Relaxed structures: ZnSi34C35

A second Zn atom was put on Si sites at different distances from the first, in Zn-doped SiC. All runs used one cell of 70 atoms, in which the atoms and the lattice relaxed.

ZnSi34C35 (R3), spin-polarized, relaxed in r2SCAN:
{"group": "R3", "cell": {"a": 8.154, "c": 37.941}, "sites": [["C", "3a", 0, 0, 0.0405], ["C", "3a", 0, 0, 0.1779], ["C", "3a", 0, 0, 0.4405], ["C", "3a", 0, 0, 0.6403], ["C", "3a", 0, 0, 0.9072], ["C", "9b", 0.0473, 0.2381, 0.5738], ["C", "9b", 0.0474, 0.2382, 0.3073], ["C", "9b", 0.0475, 0.2372, 0.7067], ["C", "9b", 0.048, 0.2384, 0.8407], ["C", "9b", 0.0515, 0.2565, 0.1055], ["C", "9b", 0.1413, 0.7147, 0.9078], ["C", "9b", 0.1423, 0.7131, 0.0401], ["C", "9b", 0.1424, 0.7131, 0.4405], ["C", "9b", 0.1424, 0.7143, 0.174], ["C", "9b", 0.1435, 0.7149, 0.6407], ["Si", "3a", 0, 0, 0.3903], ["Si", "3a", 0, 0, 0.5903], ["Si", "3a", 0, 0, 0.8573], ["Si", "3a", 0, 0, 0.9905], ["Si", "9b", 0.0474, 0.2377, 0.657], ["Si", "9b", 0.0476, 0.2375, 0.7909], ["Si", "9b", 0.0476, 0.2382, 0.5239], ["Si", "9b", 0.0476, 0.2379, 0.2572], ["Si", "9b", 0.0481, 0.2401, 0.0567], ["Si", "9b", 0.1413, 0.7128, 0.1242], ["Si", "9b", 0.1425, 0.7138, 0.9903], ["Si", "9b", 0.143, 0.7143, 0.3903], ["Si", "9b", 0.1437, 0.715, 0.5907], ["Si", "9b", 0.1439, 0.7141, 0.8579], ["Zn", "3a", 0, 0, 0.1261]]}

ZnSi34C35 (R3), spin-polarized, relaxed in PBEsol (doubtful):
{"group": "R3", "cell": {"a": 8.154, "c": 37.911}, "sites": [["C", "3a", 0, 0, 0.1023], ["C", "3a", 0, 0, 0.2357], ["C", "3a", 0, 0, 0.5025], ["C", "3a", 0, 0, 0.7022], ["C", "3a", 0, 0, 0.9651], ["C", "9b", 0.0453, 0.8085, 0.369], ["C", "9b", 0.0465, 0.8091, 0.7694], ["C", "9b", 0.0475, 0.8092, 0.6355], ["C", "9b", 0.0481, 0.8081, 0.9018], ["C", "9b", 0.0481, 0.8101, 0.1688], ["C", "9b", 0.1299, 0.4122, 0.7036], ["C", "9b", 0.1426, 0.4286, 0.2357], ["C", "9b", 0.1426, 0.4285, 0.5023], ["C", "9b", 0.1427, 0.4287, 0.9689], ["C", "9b", 0.1435, 0.4293, 0.1028], ["Si", "3a", 0, 0, 0.1523], ["Si", "3a", 0, 0, 0.2856], ["Si", "3a", 0, 0, 0.5525], ["Si", "3a", 0, 0, 0.7524], ["Si", "9b", 0.0473, 0.8092, 0.8192], ["Si", "9b", 0.0475, 0.808, 0.6853], ["Si", "9b", 0.0475, 0.8096, 0.4191], ["Si", "9b", 0.0478, 0.8103, 0.9519], ["Si", "9b", 0.0485, 0.8105, 0.2188], ["Si", "9b", 0.1414, 0.4268, 0.7525], ["Si", "9b", 0.1417, 0.4287, 0.0188], ["Si", "9b", 0.1427, 0.4285, 0.2857], ["Si", "9b", 0.143, 0.4289, 0.1525], ["Si", "9b", 0.1431, 0.4287, 0.5524], ["Zn", "3a", 0, 0, 0.0177]]}

Zn2Si33C35 (P1), close pair, relaxed in r2SCAN:
70
Lattice="1.5403 8.0296 -0.0116 6.1874 -5.3581 0.0292 -3.1269 -3.5415 -12.6331" pbc="T T T"
Si 1.517 -6.195 -12.611
Si -1.569 -0.869 -12.632
Si 1.506 -0.866 -12.622
Zn -0.042 1.817 -12.57
C -1.729 2.798 -12.145
C 3.087 -5.334 -11.984
C -1.599 -2.661 -12.007
C 1.501 -2.66 -11.999
C 3.037 0.057 -12
C 0.091 -5.255 -11.935
C -0.027 -0.112 -11.948
Si 3.097 -5.352 -10.088
Si -1.577 -2.669 -10.114
Si 1.525 -2.685 -10.115
Zn 4.671 -2.704 -10.132
Si -0.016 0.005 -10.106
Si 3.061 0.024 -10.116
Si 1.547 2.707 -10.101
C 3.067 -7.143 -9.455
C -0.017 -1.803 -9.459
C 2.978 -1.715 -9.464
C 1.524 0.915 -9.47
C 1.577 -4.452 -9.443
C -1.551 0.768 -9.43
C 0.105 3.647 -9.432
Si 1.546 -4.455 -7.552
Si 4.63 -4.478 -7.557
Si -0.011 -1.784 -7.566
Si 3.082 -1.779 -7.576
Si 1.533 0.899 -7.573
Si 4.623 0.897 -7.566
Si 0.005 3.586 -7.584
C 3.081 -5.352 -6.907
C 1.538 -2.671 -6.926
C 4.629 -2.675 -6.94
C -0.006 0.004 -6.934
C 3.079 0.007 -6.938
C 1.54 2.681 -6.935
C -0.023 5.369 -6.943
Si 1.529 2.683 -5.052
Si 1.531 -2.666 -5.032
Si 4.621 -2.668 -5.042
Si -0.018 0.015 -5.05
Si 3.074 0.011 -5.047
Si 6.16 0.009 -5.03
Si 4.617 2.681 -5.035
C 3.078 -3.56 -4.41
C 1.527 -0.873 -4.43
C 4.612 -0.885 -4.418
C -0.022 1.803 -4.437
C 3.072 1.792 -4.415
C 6.164 1.793 -4.409
C 1.516 4.469 -4.443
Si 3.076 -3.558 -2.496
Si 1.519 -0.866 -2.525
Si 4.602 -0.888 -2.523
Si -0.022 1.813 -2.542
Si 3.072 1.794 -2.518
Si 6.16 1.794 -2.515
Si 1.511 4.469 -2.536
C 3.045 5.379 -2.013
C 4.62 -2.661 -1.875
C -0.025 0.035 -1.925
C 3.067 0.009 -1.887
C 6.148 0 -1.904
C 1.529 2.688 -1.896
C 4.618 2.685 -1.882
Si 6.157 -5.305 -0.006
Si 3.072 -0.006 0.006
Si 6.142 -0.026 -0.01

Zn2Si33C35 (P1), close pair, relaxed in PBEsol:
70
Lattice="1.5405 8.0279 -0.0115 6.1852 -5.3564 0.0286 -3.1255 -3.5413 -12.6287" pbc="T T T"
Si 1.517 -6.194 -12.608
Si 1.507 -0.866 -12.619
Zn -0.041 1.816 -12.566
C -1.723 2.793 -12.137
C 3.085 -5.335 -11.98
C -1.598 -2.659 -12.002
C 1.5 -2.659 -11.996
C 3.037 0.057 -11.997
C 0.084 -5.257 -11.935
C -0.026 -0.104 -11.948
Si 3.095 -5.35 -10.086
Si -1.575 -2.667 -10.111
Si 1.525 -2.685 -10.112
Zn 4.671 -2.703 -10.133
Si -0.014 0.006 -10.102
Si 3.062 0.023 -10.113
Si 1.545 2.705 -10.098
C 3.066 -7.14 -9.451
C -0.016 -1.8 -9.457
C 2.986 -1.721 -9.463
C 1.525 0.914 -9.467
C 1.574 -4.452 -9.44
C -1.552 0.776 -9.43
C 0.096 3.643 -9.432
Si 4.628 -4.475 -7.554
Si -0.01 -1.783 -7.564
Si 3.083 -1.781 -7.575
Si 1.534 0.898 -7.571
Si 4.623 0.898 -7.564
Si 0.003 3.584 -7.581
Si 1.545 -4.454 -7.55
C 3.08 -5.35 -6.905
C 1.538 -2.67 -6.924
C 4.628 -2.674 -6.935
C -0.006 0.004 -6.933
C 3.079 0.006 -6.936
C 1.539 2.68 -6.933
C -0.022 5.368 -6.941
Si 1.531 -2.665 -5.029
Si 4.62 -2.668 -5.039
Si -0.018 0.015 -5.047
Si 3.074 0.011 -5.045
Si 6.159 0.009 -5.028
Si 1.53 2.683 -5.05
Si 4.617 2.681 -5.032
C 3.077 -3.56 -4.407
C 1.527 -0.873 -4.428
C 4.611 -0.885 -4.417
C -0.021 1.802 -4.436
C 3.072 1.792 -4.414
C 6.163 1.793 -4.408
C 1.517 4.469 -4.44
Si 3.075 -3.557 -2.494
Si 1.519 -0.866 -2.522
Si 4.601 -0.887 -2.522
Si -0.022 1.813 -2.542
Si 3.072 1.794 -2.518
Si 6.16 1.794 -2.513
Si 1.512 4.468 -2.533
C 3.046 5.377 -2.005
C 4.619 -2.66 -1.875
C -0.025 0.034 -1.925
C 3.067 0.01 -1.887
C 6.146 0 -1.903
C 1.529 2.687 -1.896
C 4.617 2.684 -1.883
Si 6.156 -5.304 -0.005
Si 3.07 -0.004 0.005
Si 6.141 -0.027 -0.009
Si 1.558 2.672 0

Zn2Si33C35 (P1), middle pair, spin-polarized, relaxed in r2SCAN:
70
Lattice="1.5415 8.0275 -0.011 6.1751 -5.3534 0.0102 -3.0911 -3.5489 -12.6702" pbc="T T T"
C -1.566 2.695 -12.203
C -0.006 -5.336 -12.033
C 2.955 -5.257 -11.974
C -1.55 -2.781 -11.978
C 1.53 -2.65 -12.043
C 3.095 0.018 -12.045
C 0.126 0.104 -11.981
Zn 4.638 -2.708 -10.189
Si 3.092 -5.354 -10.114
Si -1.557 -2.677 -10.135
Si 1.535 -2.68 -10.149
Si 0.001 0.013 -10.118
Si 3.082 0.019 -10.149
Si 1.545 2.686 -10.145
C 3.075 -7.142 -9.491
C 1.546 -4.45 -9.486
C 0 -1.781 -9.502
C 2.959 -1.701 -9.457
C 1.547 0.916 -9.491
C -1.544 0.77 -9.445
C 0.114 3.634 -9.433
Si 1.542 -4.453 -7.582
Si 4.632 -4.473 -7.586
Si 0 -1.779 -7.597
Si 3.079 -1.773 -7.591
Si 1.546 0.9 -7.588
Si 4.626 0.897 -7.599
Si 0.009 3.577 -7.582
C 1.541 -2.671 -6.956
C 4.626 -2.674 -6.968
C 0.008 0.002 -6.957
C 3.088 0.008 -6.957
C -0.007 5.367 -6.967
C 3.082 -5.348 -6.948
C 1.548 2.679 -6.949
Si 1.543 -2.664 -5.064
Si 4.625 -2.671 -5.07
Si 0.001 0.006 -5.067
Si 3.089 0.007 -5.066
Si 6.169 0.013 -5.066
Si 1.545 2.684 -5.057
Si 4.629 2.681 -5.07
C -0.012 1.791 -4.465
C 3.095 1.785 -4.45
C 1.539 4.484 -4.47
C 3.085 -3.563 -4.439
C 1.546 -0.882 -4.44
C 4.627 -0.889 -4.443
C 6.172 1.794 -4.442
Si 0.002 1.804 -2.56
Si 1.54 4.472 -2.567
Si 3.089 -3.563 -2.538
Si 1.542 -0.879 -2.539
Si 4.621 -0.886 -2.541
Si 3.081 1.797 -2.544
Si 6.174 1.794 -2.542
C 1.542 2.704 -2.049
C 4.629 -2.669 -1.901
C 0.001 0.026 -1.924
C 3.082 0.011 -1.899
C 6.16 0.003 -1.926
C 4.63 2.683 -1.905
C 3.092 5.358 -1.933
Si 4.622 -2.686 -0.008
Si 0.006 -0.003 -0.022
Si 3.081 0.004 -0.002
Si 6.167 0.009 -0.029
Zn 1.539 2.641 -0.048
Si 4.642 2.674 -0.014
Si 3.071 5.37 -0.037

Zn2Si33C35 (P1), middle pair, spin-polarized, relaxed in PBEsol (doubtful):
70
Lattice="1.5409 8.0119 -0.0056 6.1793 -5.3443 0.0106 -3.0991 -3.5488 -12.6694" pbc="T T T"
C -1.573 2.677 -12.177
C -0.013 -5.327 -12.032
C 2.968 -5.269 -11.987
C -1.555 -2.781 -11.984
C 1.527 -2.646 -12.038
C 3.093 0.012 -12.037
C 0.097 0.074 -11.988
Zn 4.628 -2.676 -10.176
Si 3.086 -5.345 -10.132
Si -1.565 -2.685 -10.136
Si 1.54 -2.675 -10.146
Si 0.005 0.014 -10.137
Si 3.074 0.003 -10.142
Si 1.537 2.682 -10.139
C 3.073 -7.133 -9.491
C 1.544 -4.446 -9.481
C -0.008 -1.782 -9.501
C 2.971 -1.718 -9.455
C -1.549 0.774 -9.451
C 1.545 0.911 -9.481
C 0.089 3.599 -9.433
Si 4.635 -4.462 -7.586
Si 1.539 -4.448 -7.582
Si -0.002 -1.779 -7.599
Si 3.076 -1.773 -7.597
Si 1.546 0.895 -7.584
Si 4.626 0.892 -7.596
Si 0.009 3.565 -7.585
C 1.538 -2.669 -6.952
C 4.625 -2.669 -6.961
C 0.005 0 -6.955
C 3.088 0.005 -6.951
C -0.01 5.355 -6.962
C 3.083 -5.341 -6.948
C 1.545 2.67 -6.938
Si 1.542 -2.663 -5.061
Si 4.624 -2.669 -5.068
Si -0.003 0.003 -5.065
Si 3.088 0.002 -5.061
Si 6.168 0.009 -5.06
Si 4.629 2.673 -5.063
Si 1.541 2.675 -5.047
C -0.017 1.784 -4.462
C 1.535 4.471 -4.461
C 3.084 -3.559 -4.438
C 1.543 -0.882 -4.436
C 4.626 -0.89 -4.44
C 3.093 1.78 -4.444
C 6.171 1.787 -4.434
Si -0.005 1.795 -2.556
Si 1.536 4.459 -2.553
Si 3.088 -3.559 -2.538
Si 1.54 -0.883 -2.535
Si 4.622 -0.89 -2.541
Si 3.081 1.79 -2.534
Si 6.173 1.785 -2.534
C 1.534 2.684 -2.041
C 4.627 -2.668 -1.902
C -0.003 0.018 -1.923
C 3.083 0.005 -1.9
C 6.158 -0.003 -1.921
C 4.63 2.676 -1.899
C 3.091 5.341 -1.925
Si 4.633 -2.676 -0.008
Si 0.003 -0.002 -0.023
Si 3.091 0.009 -0.007
Si 6.169 0.001 -0.022
Zn 1.549 2.673 -0.025
Si 4.639 2.682 -0.003
Si 3.071 5.346 -0.025

Zn2Si33C35 (R3), far pair, spin-polarized, relaxed in r2SCAN:
{"group": "R3", "cell": {"a": 8.18, "c": 37.955}, "sites": [["C", "3a", 0, 0, 0.0969], ["C", "3a", 0, 0, 0.2354], ["C", "3a", 0, 0, 0.5025], ["C", "3a", 0, 0, 0.7023], ["C", "3a", 0, 0, 0.9655], ["C", "9b", 0.0439, 0.8076, 0.369], ["C", "9b", 0.0461, 0.8088, 0.7693], ["C", "9b", 0.0465, 0.8089, 0.6356], ["C", "9b", 0.0478, 0.8092, 0.9024], ["C", "9b", 0.0518, 0.7956, 0.1702], ["C", "9b", 0.1233, 0.4036, 0.7032], ["C", "9b", 0.1414, 0.43, 0.5024], ["C", "9b", 0.1421, 0.4292, 0.236], ["C", "9b", 0.143, 0.4293, 0.9689], ["C", "9b", 0.143, 0.4295, 0.1027], ["Si", "3a", 0, 0, 0.2854], ["Si", "3a", 0, 0, 0.5525], ["Si", "3a", 0, 0, 0.7524], ["Si", "9b", 0.0452, 0.808, 0.6853], ["Si", "9b", 0.0455, 0.8084, 0.8191], ["Si", "9b", 0.0467, 0.8092, 0.4192], ["Si", "9b", 0.0482, 0.8088, 0.9523], ["Si", "9b", 0.0489, 0.8091, 0.219], ["Si", "9b", 0.1395, 0.424, 0.752], ["Si", "9b", 0.1419, 0.4286, 0.1524], ["Si", "9b", 0.1423, 0.4289, 0.2857], ["Si", "9b", 0.1425, 0.4312, 0.0187], ["Si", "9b", 0.143, 0.4288, 0.5525], ["Zn", "3a", 0, 0, 0.02], ["Zn", "3a", 0, 0, 0.151]]}

Zn2Si33C35 (R3), far pair, spin-polarized, relaxed in PBEsol (doubtful):
{"group": "R3", "cell": {"a": 8.171, "c": 37.978}, "sites": [["C", "3a", 0, 0, 0.0443], ["C", "3a", 0, 0, 0.1778], ["C", "3a", 0, 0, 0.4406], ["C", "3a", 0, 0, 0.6404], ["C", "3a", 0, 0, 0.9072], ["C", "9b", 0.0449, 0.2366, 0.3071], ["C", "9b", 0.0461, 0.2373, 0.5735], ["C", "9b", 0.0469, 0.2374, 0.8406], ["C", "9b", 0.0473, 0.2377, 0.707], ["C", "9b", 0.0519, 0.2578, 0.1066], ["C", "9b", 0.13, 0.7181, 0.6392], ["C", "9b", 0.1414, 0.7109, 0.4405], ["C", "9b", 0.1421, 0.7129, 0.0403], ["C", "9b", 0.1422, 0.7131, 0.1739], ["C", "9b", 0.1425, 0.7148, 0.9072], ["Si", "3a", 0, 0, 0.3905], ["Si", "3a", 0, 0, 0.5904], ["Si", "3a", 0, 0, 0.8573], ["Si", "9b", 0.0452, 0.2368, 0.7907], ["Si", "9b", 0.0466, 0.2377, 0.5237], ["Si", "9b", 0.0474, 0.239, 0.6572], ["Si", "9b", 0.0478, 0.238, 0.257], ["Si", "9b", 0.0482, 0.2396, 0.0576], ["Si", "9b", 0.1413, 0.7128, 0.9904], ["Si", "9b", 0.1415, 0.713, 0.1241], ["Si", "9b", 0.1423, 0.715, 0.8572], ["Si", "9b", 0.1429, 0.7139, 0.3904], ["Si", "9b", 0.143, 0.7157, 0.5905], ["Zn", "3a", 0, 0, 0.124], ["Zn", "3a", 0, 0, 0.9919]]}
